Relaxed structures: SnSi4CGe4

Shear strain was applied to SnSi4CGe4 between [110] and [001]. The strain is the decrease of the right angle between them, in hundredths of a radian. Indices refer to the conventional cell of the ordered crystal (I-4m2). Only the atoms relaxed in the strained cells.

SnSi4CGe4 (I-4m2), +2.25% shear strain between [110] and [001], relaxed in r2SCAN (VASP):
{"group": "C2", "cell": {"a": 5.396, "b": 5.396, "c": 13.917, "beta": 99.89}, "sites": [["C", "2b", 0, 0.7516, 0.5], ["Ge", "4c", 0.0835, 0.2484, 0.6716], ["Ge", "4c", 0.1851, 0.748, 0.8755], ["Si", "4c", 0.1155, 0.5015, 0.2258], ["Si", "4c", 0.2144, 0.9988, 0.4306], ["Sn", "2a", 0, 0.005, 0]]}

SnSi4CGe4 (I-4m2), +2.25% shear strain between [110] and [001], relaxed in PBEsol (VASP):
{"group": "C2", "cell": {"a": 5.374, "b": 5.373, "c": 13.924, "beta": 99.83}, "sites": [["C", "2b", 0, 0.7501, 0.5], ["Ge", "4c", 0.0807, 0.248, 0.6686], ["Ge", "4c", 0.1829, 0.7479, 0.8736], ["Si", "4c", 0.1182, 0.5017, 0.2285], ["Si", "4c", 0.2178, 0.9991, 0.4344], ["Sn", "2a", 0, 0.0065, 0]]}

SnSi4CGe4 (I-4m2), +4.5% shear strain between [110] and [001], relaxed in r2SCAN (VASP):
{"group": "C2", "cell": {"a": 5.397, "b": 5.396, "c": 13.86, "beta": 98.64}, "sites": [["C", "2b", 0, 0.7528, 0.5], ["Ge", "4c", 0.0811, 0.2465, 0.6717], ["Ge", "4c", 0.1824, 0.7464, 0.8756], ["Si", "4c", 0.118, 0.5031, 0.2258], ["Si", "4c", 0.2137, 0.9973, 0.4306], ["Sn", "2a", 0, 0.0106, 0]]}

SnSi4CGe4 (I-4m2), +4.5% shear strain between [110] and [001], relaxed in PBEsol (VASP):
{"group": "C2", "cell": {"a": 5.375, "b": 5.373, "c": 13.867, "beta": 98.59}, "sites": [["C", "2b", 0, 0.7501, 0.5], ["Ge", "4c", 0.0771, 0.2461, 0.6686], ["Ge", "4c", 0.1791, 0.7458, 0.8736], ["Si", "4c", 0.1221, 0.5034, 0.2286], ["Si", "4c", 0.2185, 0.9982, 0.4344], ["Sn", "2a", 0, 0.0127, 0]]}

SnSi4CGe4 (I-4m2), +6.75% shear strain between [110] and [001], relaxed in r2SCAN (VASP):
{"group": "C2", "cell": {"a": 5.399, "b": 5.396, "c": 13.804, "beta": 97.38}, "sites": [["C", "2b", 0, 0.7536, 0.5], ["Ge", "4c", 0.0785, 0.2448, 0.6718], ["Ge", "4c", 0.1797, 0.7445, 0.8756], ["Si", "4c", 0.1208, 0.5047, 0.2258], ["Si", "4c", 0.2135, 0.9963, 0.4306], ["Sn", "2a", 0, 0.0159, 0]]}

SnSi4CGe4 (I-4m2), +6.75% shear strain between [110] and [001], relaxed in PBEsol (VASP):
{"group": "C2", "cell": {"a": 5.377, "b": 5.373, "c": 13.812, "beta": 97.33}, "sites": [["C", "2b", 0, 0.7496, 0.5], ["Ge", "4c", 0.0724, 0.2441, 0.6685], ["Ge", "4c", 0.1734, 0.7433, 0.8734], ["Si", "4c", 0.1276, 0.5051, 0.2287], ["Si", "4c", 0.22, 0.9974, 0.4345], ["Sn", "2a", 0, 0.0208, 0]]}
